Monoclinic CsYAg8 from first principles

This crystal was modelled from CsYZn8 (C2/m; itself made from BaAl4 by substitution) by replacing Zn by Ag.

Our DFT code relaxed the cell in PBE, with our DFT code's soft PAW datasets, plane waves to 420 eV, Gaussian smearing of 0.1 eV. A copy was also relaxed with the machine-learned potential PET-OMat-S.

Computing times, on virtual CPUs of a shared Intel Xeon (Granite Rapids) server
Method | k-points | One run
PBE (our DFT code) | 8×8×4 | 3 min on 2 CPUs
r2SCAN (our DFT code) | 8×8×4 | 3 min on 2 CPUs
PET-OMat-S | n/a | under 1 s on 1 CPU
One run is the wall time to compute the 10-atom cell from scratch, at fixed geometry with those k-points, plus any analysis of its bands, orbitals and charges, which differs between methods.

The density of states is a broadened average over interpolated bands, and can be 20% or more from the value at the Fermi level itself.

Method | Formation energy (eV/atom) | Volume per atom (Å³) | Bulk modulus (GPa) | Density of states at E_F (states/eV per atom)
PBE | 0.033 | 28.18 | n/a | 0.37
PET-OMat-S | 0.033 | 27.35 | 13 | n/a

It has no band gap in PBE. Local-orbital PBEsol in the program SIESTA has no result, as its relaxation didn't settle in 14 steps.

At 0 K, PET-OMat-S finds no imaginary vibration in a supercell of 80 atoms. In PBE it is unstable against its elements.

The crystal is monoclinic (C2/m). Its primitive cell in JSON:
{"lattice_angstrom": [[6.8923, -2.3518, 0.4192], [6.8923, 2.3518, 0.4192], [-3.1931, 0.0, 8.4974]], "species": ["Ag", "Ag", "Ag", "Ag", "Ag", "Ag", "Ag", "Ag", "Y", "Cs"], "fractional": [[0.7747, 0.7747, 0.2689], [0.2123, 0.2123, 0.4008], [0.3855, 0.3855, 0.2848], [0.5928, 0.5928, 0.3595], [0.7877, 0.7877, 0.5992], [0.2253, 0.2253, 0.7311], [0.4072, 0.4072, 0.6405], [0.6145, 0.6145, 0.7152], [0.0, 0.0, 0.5], [0.0, 0.0, 0.0]]}